Relaxed structures: NaBaIrH6

In NaBaIrH6, one Ir atom in 4 was replaced by Ti, Ni or Cd. All runs used one cell of 36 atoms, in which the atoms and the lattice relaxed.

Ti substituting for Ir in NaBaIrH6 (F-43m), 1 in 4, spin-polarized, relaxed in r2SCAN (VASP):
{"group": "P-43m", "cell": {"a": 7.829}, "sites": [["Ba", "4e", 0.251, 0.251, 0.251], ["H", "6f", 0, 0, 0.2365], ["H", "6g", 0.2146, 0.5, 0.5], ["H", "12h", 0, 0.2858, 0.5], ["Ir", "3c", 0, 0.5, 0.5], ["Na", "4e", 0.2566, 0.2566, 0.7434], ["Ti", "1a", 0, 0, 0]]}

Ti substituting for Ir in NaBaIrH6 (F-43m), 1 in 4, spin-polarized, relaxed in PBEsol (VASP):
{"group": "P-43m", "cell": {"a": 7.741}, "sites": [["Ba", "4e", 0.2508, 0.2508, 0.2508], ["H", "6f", 0, 0, 0.2392], ["H", "6g", 0.2172, 0.5, 0.5], ["H", "12h", 0, 0.2831, 0.5], ["Ir", "3c", 0, 0.5, 0.5], ["Na", "4e", 0.2563, 0.2563, 0.7437], ["Ti", "1a", 0, 0, 0]]}

Ni substituting for Ir in NaBaIrH6 (F-43m), 1 in 4, spin-polarized, relaxed in r2SCAN (VASP):
{"group": "P-43m", "cell": {"a": 7.736}, "sites": [["Ba", "4e", 0.2464, 0.2464, 0.2464], ["H", "6f", 0, 0, 0.2019], ["H", "6g", 0.2169, 0.5, 0.5], ["H", "12h", 0, 0.283, 0.5], ["Ir", "3c", 0, 0.5, 0.5], ["Na", "4e", 0.2546, 0.2546, 0.7454], ["Ni", "1a", 0, 0, 0]]}

Ni substituting for Ir in NaBaIrH6 (F-43m), 1 in 4, spin-polarized, relaxed in PBEsol (VASP):
{"group": "P-43m", "cell": {"a": 7.659}, "sites": [["Ba", "4e", 0.2466, 0.2466, 0.2466], ["H", "6f", 0, 0, 0.2028], ["H", "6g", 0.2194, 0.5, 0.5], ["H", "12h", 0, 0.2804, 0.5], ["Ir", "3c", 0, 0.5, 0.5], ["Na", "4e", 0.2559, 0.2559, 0.7441], ["Ni", "1a", 0, 0, 0]]}

Cd substituting for Ir in NaBaIrH6 (F-43m), 1 in 4, spin-polarized, relaxed in r2SCAN (VASP):
{"group": "P-43m", "cell": {"a": 7.816}, "sites": [["Ba", "4e", 0.2507, 0.2507, 0.2507], ["Cd", "1a", 0, 0, 0], ["H", "6f", 0, 0, 0.2461], ["H", "6g", 0.2149, 0.5, 0.5], ["H", "12h", 0, 0.2854, 0.5], ["Ir", "3c", 0, 0.5, 0.5], ["Na", "4e", 0.2572, 0.2572, 0.7428]]}

Cd substituting for Ir in NaBaIrH6 (F-43m), 1 in 4, spin-polarized, relaxed in PBEsol (VASP):
{"group": "P-43m", "cell": {"a": 7.725}, "sites": [["Ba", "4e", 0.2507, 0.2507, 0.2507], ["Cd", "1a", 0, 0, 0], ["H", "6f", 0, 0, 0.2484], ["H", "6g", 0.2176, 0.5, 0.5], ["H", "12h", 0, 0.2825, 0.5], ["Ir", "3c", 0, 0.5, 0.5], ["Na", "4e", 0.2564, 0.2564, 0.7436]]}
